Relaxed structures: AlBN2

Biaxial strain was applied to AlBN2 in the (010) plane. Positive strain is tensile. Indices refer to the conventional cell of the ordered crystal (Cm). The atoms and the rest of the lattice relaxed, so that the only stress is the imposed one.

AlBN2 (Cm), relaxed in rev-vdW-DF2 (Quantum ESPRESSO):
{"group": "Cm", "cell": {"a": 11.338, "b": 2.675, "c": 4.91, "beta": 109.5}, "sites": [["Al", "2a", 0.0514, 0.5, 0.5197], ["Al", "2a", 0.2901, 0.5, 0.4699], ["B", "2a", 0.2462, 0, 0.9307], ["B", "2a", 0.4897, 0.5, 0.9713], ["N", "2a", 0.2052, 0, 0.6036], ["N", "2a", 0.2528, 0.5, 0.0701], ["N", "2a", 0.4654, 0.5, 0.6521], ["N", "2a", 0.4992, 0, 0.116]]}

AlBN2 (Cm), relaxed in r2SCAN+rVV10 (VASP):
{"group": "Cm", "cell": {"a": 11.26, "b": 2.661, "c": 4.874, "beta": 109.39}, "sites": [["Al", "2a", 0.2098, 0, 0.5299], ["Al", "2a", 0.4482, 0, 0.4797], ["B", "2a", 0.0104, 0, 0.0286], ["B", "2a", 0.2539, 0.5, 0.0693], ["N", "2a", 0.0008, 0.5, 0.8831], ["N", "2a", 0.0348, 0, 0.3489], ["N", "2a", 0.2472, 0, 0.9294], ["N", "2a", 0.2949, 0.5, 0.3978]]}

AlBN2 (Cm), relaxed in SCAN+rVV10 (VASP):
{"group": "Cm", "cell": {"a": 11.25, "b": 2.657, "c": 4.868, "beta": 109.31}, "sites": [["Al", "2a", 0.2097, 0, 0.53], ["Al", "2a", 0.4482, 0, 0.4798], ["B", "2a", 0.0103, 0, 0.0279], ["B", "2a", 0.2542, 0.5, 0.0702], ["N", "2a", 0.0005, 0.5, 0.8827], ["N", "2a", 0.0348, 0, 0.3482], ["N", "2a", 0.2471, 0, 0.9298], ["N", "2a", 0.295, 0.5, 0.3981]]}

AlBN2 (Cm), -0.5% biaxial strain in the (010) plane, relaxed in rev-vdW-DF2 (Quantum ESPRESSO):
{"group": "Cm", "cell": {"a": 11.281, "b": 2.678, "c": 4.885, "beta": 109.51}, "sites": [["Al", "2a", 0.2098, 0, 0.5309], ["Al", "2a", 0.448, 0, 0.4785], ["B", "2a", 0.0105, 0, 0.0276], ["B", "2a", 0.2535, 0.5, 0.07], ["N", "2a", 0.0014, 0.5, 0.8832], ["N", "2a", 0.0344, 0, 0.3472], ["N", "2a", 0.2476, 0, 0.9313], ["N", "2a", 0.2947, 0.5, 0.398]]}

AlBN2 (Cm), -0.5% biaxial strain in the (010) plane, relaxed in r2SCAN+rVV10 (VASP):
{"group": "Cm", "cell": {"a": 11.203, "b": 2.664, "c": 4.85, "beta": 109.4}, "sites": [["Al", "2a", 0.0524, 0.5, 0.5222], ["Al", "2a", 0.2903, 0.5, 0.4693], ["B", "2a", 0.2464, 0, 0.9298], ["B", "2a", 0.4893, 0.5, 0.9726], ["N", "2a", 0.2052, 0, 0.6007], ["N", "2a", 0.2525, 0.5, 0.0692], ["N", "2a", 0.4654, 0.5, 0.6518], ["N", "2a", 0.4986, 0, 0.1178]]}

AlBN2 (Cm), -0.5% biaxial strain in the (010) plane, relaxed in SCAN+rVV10 (VASP):
{"group": "Cm", "cell": {"a": 11.193, "b": 2.659, "c": 4.844, "beta": 109.32}, "sites": [["Al", "2a", 0.2095, 0, 0.5304], ["Al", "2a", 0.4478, 0, 0.4785], ["B", "2a", 0.0105, 0, 0.0271], ["B", "2a", 0.254, 0.5, 0.0707], ["N", "2a", 0.0011, 0.5, 0.8822], ["N", "2a", 0.0346, 0, 0.3477], ["N", "2a", 0.2475, 0, 0.9308], ["N", "2a", 0.295, 0.5, 0.3993]]}

AlBN2 (Cm), -0.5% biaxial strain in the (010) plane, relaxed in LDA (SIESTA):
{"group": "Cm", "cell": {"a": 11.063, "b": 2.664, "c": 4.861, "beta": 111.08}, "sites": [["Al", "2a", 0.2112, 0, 0.5356], ["Al", "2a", 0.4467, 0, 0.4721], ["B", "2a", 0.0108, 0, 0.0253], ["B", "2a", 0.2496, 0.5, 0.0702], ["N", "2a", 0.0049, 0.5, 0.8813], ["N", "2a", 0.0329, 0, 0.3449], ["N", "2a", 0.2503, 0, 0.9353], ["N", "2a", 0.2937, 0.5, 0.4019]]}

AlBN2 (Cm), +0.5% biaxial strain in the (010) plane, relaxed in rev-vdW-DF2 (Quantum ESPRESSO):
{"group": "Cm", "cell": {"a": 11.395, "b": 2.672, "c": 4.934, "beta": 109.51}, "sites": [["Al", "2a", 0.2101, 0, 0.5294], ["Al", "2a", 0.4491, 0, 0.482], ["B", "2a", 0.01, 0, 0.0298], ["B", "2a", 0.254, 0.5, 0.0685], ["N", "2a", 0.0003, 0.5, 0.8849], ["N", "2a", 0.0348, 0, 0.3485], ["N", "2a", 0.2469, 0, 0.9286], ["N", "2a", 0.2948, 0.5, 0.395]]}

AlBN2 (Cm), +0.5% biaxial strain in the (010) plane, relaxed in r2SCAN+rVV10 (VASP):
{"group": "Cm", "cell": {"a": 11.316, "b": 2.658, "c": 4.899, "beta": 109.4}, "sites": [["Al", "2a", 0.21, 0, 0.5292], ["Al", "2a", 0.4487, 0, 0.4814], ["B", "2a", 0.0101, 0, 0.0297], ["B", "2a", 0.2541, 0.5, 0.0685], ["N", "2a", 0.0003, 0.5, 0.884], ["N", "2a", 0.035, 0, 0.3496], ["N", "2a", 0.2468, 0, 0.9281], ["N", "2a", 0.2949, 0.5, 0.3963]]}

AlBN2 (Cm), +0.5% biaxial strain in the (010) plane, relaxed in SCAN+rVV10 (VASP):
{"group": "Cm", "cell": {"a": 11.305, "b": 2.654, "c": 4.892, "beta": 109.32}, "sites": [["Al", "2a", 0.2099, 0, 0.5298], ["Al", "2a", 0.4487, 0, 0.4808], ["B", "2a", 0.0101, 0, 0.0287], ["B", "2a", 0.2543, 0.5, 0.0698], ["N", "2a", 0.0001, 0.5, 0.8831], ["N", "2a", 0.0351, 0, 0.3486], ["N", "2a", 0.2468, 0, 0.929], ["N", "2a", 0.295, 0.5, 0.3969]]}

AlBN2 (Cm), +0.5% biaxial strain in the (010) plane, relaxed in LDA (SIESTA):
{"group": "Cm", "cell": {"a": 11.174, "b": 2.657, "c": 4.91, "beta": 111.08}, "sites": [["Al", "2a", 0.2115, 0, 0.5335], ["Al", "2a", 0.4481, 0, 0.4765], ["B", "2a", 0.0101, 0, 0.0277], ["B", "2a", 0.2508, 0.5, 0.0688], ["N", "2a", 0.0031, 0.5, 0.883], ["N", "2a", 0.0334, 0, 0.3466], ["N", "2a", 0.2491, 0, 0.9319], ["N", "2a", 0.294, 0.5, 0.3986]]}

AlBN2 (Cm), +1% biaxial strain in the (010) plane, relaxed in rev-vdW-DF2 (Quantum ESPRESSO):
{"group": "Cm", "cell": {"a": 11.452, "b": 2.67, "c": 4.959, "beta": 109.51}, "sites": [["Al", "2a", 0.2102, 0, 0.5287], ["Al", "2a", 0.4496, 0, 0.4835], ["B", "2a", 0.0098, 0, 0.0308], ["B", "2a", 0.2543, 0.5, 0.0678], ["N", "2a", 0.035, 0, 0.349], ["N", "2a", 0.2466, 0, 0.9275], ["N", "2a", 0.2947, 0.5, 0.3935], ["N", "2a", 0.4998, 0, 0.8857]]}

AlBN2 (Cm), +1% biaxial strain in the (010) plane, relaxed in r2SCAN+rVV10 (VASP):
{"group": "Cm", "cell": {"a": 11.372, "b": 2.656, "c": 4.923, "beta": 109.4}, "sites": [["Al", "2a", 0.2101, 0, 0.5285], ["Al", "2a", 0.4492, 0, 0.483], ["B", "2a", 0.0099, 0, 0.0307], ["B", "2a", 0.2543, 0.5, 0.0678], ["N", "2a", 0.0352, 0, 0.3501], ["N", "2a", 0.2465, 0, 0.9269], ["N", "2a", 0.2949, 0.5, 0.3949], ["N", "2a", 0.4998, 0, 0.8848]]}

AlBN2 (Cm), +1% biaxial strain in the (010) plane, relaxed in SCAN+rVV10 (VASP):
{"group": "Cm", "cell": {"a": 11.362, "b": 2.652, "c": 4.917, "beta": 109.32}, "sites": [["Al", "2a", 0.2101, 0, 0.5293], ["Al", "2a", 0.4491, 0, 0.4821], ["B", "2a", 0.0099, 0, 0.0297], ["B", "2a", 0.2545, 0.5, 0.0691], ["N", "2a", 0.0352, 0, 0.3492], ["N", "2a", 0.2465, 0, 0.928], ["N", "2a", 0.295, 0.5, 0.3956], ["N", "2a", 0.4997, 0, 0.8838]]}

AlBN2 (Cm), +1% biaxial strain in the (010) plane, relaxed in LDA (SIESTA):
{"group": "Cm", "cell": {"a": 11.23, "b": 2.655, "c": 4.934, "beta": 111.08}, "sites": [["Al", "2a", 0.2116, 0, 0.5326], ["Al", "2a", 0.4487, 0, 0.4784], ["B", "2a", 0.0098, 0, 0.0287], ["B", "2a", 0.2513, 0.5, 0.0682], ["N", "2a", 0.0024, 0.5, 0.8838], ["N", "2a", 0.0337, 0, 0.3474], ["N", "2a", 0.2486, 0, 0.9304], ["N", "2a", 0.2941, 0.5, 0.3971]]}

AlBN2 (Cm), +1% biaxial strain in the (010) plane, other dimensions held, relaxed in rev-vdW-DF2 (Quantum ESPRESSO):
{"group": "Cm", "cell": {"a": 11.452, "b": 2.675, "c": 4.959, "beta": 109.51}, "sites": [["Al", "2a", 0.2103, 0, 0.5288], ["Al", "2a", 0.4497, 0, 0.4834], ["B", "2a", 0.0098, 0, 0.0306], ["B", "2a", 0.2542, 0.5, 0.0679], ["N", "2a", 0.035, 0, 0.3489], ["N", "2a", 0.2466, 0, 0.9277], ["N", "2a", 0.2946, 0.5, 0.3936], ["N", "2a", 0.4999, 0, 0.8857]]}

AlBN2 (Cm), +1% biaxial strain in the (010) plane, other dimensions held, relaxed in r2SCAN+rVV10 (VASP):
{"group": "Cm", "cell": {"a": 11.372, "b": 2.661, "c": 4.923, "beta": 109.4}, "sites": [["Al", "2a", 0.2102, 0, 0.5286], ["Al", "2a", 0.4493, 0, 0.4829], ["B", "2a", 0.0099, 0, 0.0305], ["B", "2a", 0.2543, 0.5, 0.0678], ["N", "2a", 0.0352, 0, 0.35], ["N", "2a", 0.2465, 0, 0.9271], ["N", "2a", 0.2948, 0.5, 0.3949], ["N", "2a", 0.4999, 0, 0.8848]]}

AlBN2 (Cm), +1% biaxial strain in the (010) plane, other dimensions held, relaxed in SCAN+rVV10 (VASP):
{"group": "Cm", "cell": {"a": 11.362, "b": 2.657, "c": 4.917, "beta": 109.32}, "sites": [["Al", "2a", 0.2101, 0, 0.5294], ["Al", "2a", 0.4492, 0, 0.482], ["B", "2a", 0.0099, 0, 0.0296], ["B", "2a", 0.2545, 0.5, 0.0692], ["N", "2a", 0.0352, 0, 0.349], ["N", "2a", 0.2465, 0, 0.9282], ["N", "2a", 0.2949, 0.5, 0.3956], ["N", "2a", 0.4997, 0, 0.8838]]}

AlBN2 (Cm), +1% biaxial strain in the (010) plane, other dimensions held, relaxed in LDA (SIESTA):
{"group": "Cm", "cell": {"a": 11.23, "b": 2.661, "c": 4.934, "beta": 111.08}, "sites": [["Al", "2a", 0.2117, 0, 0.5328], ["Al", "2a", 0.4487, 0, 0.4782], ["B", "2a", 0.0098, 0, 0.0286], ["B", "2a", 0.2512, 0.5, 0.0683], ["N", "2a", 0.0024, 0.5, 0.8838], ["N", "2a", 0.0337, 0, 0.3472], ["N", "2a", 0.2486, 0, 0.9307], ["N", "2a", 0.294, 0.5, 0.3972]]}
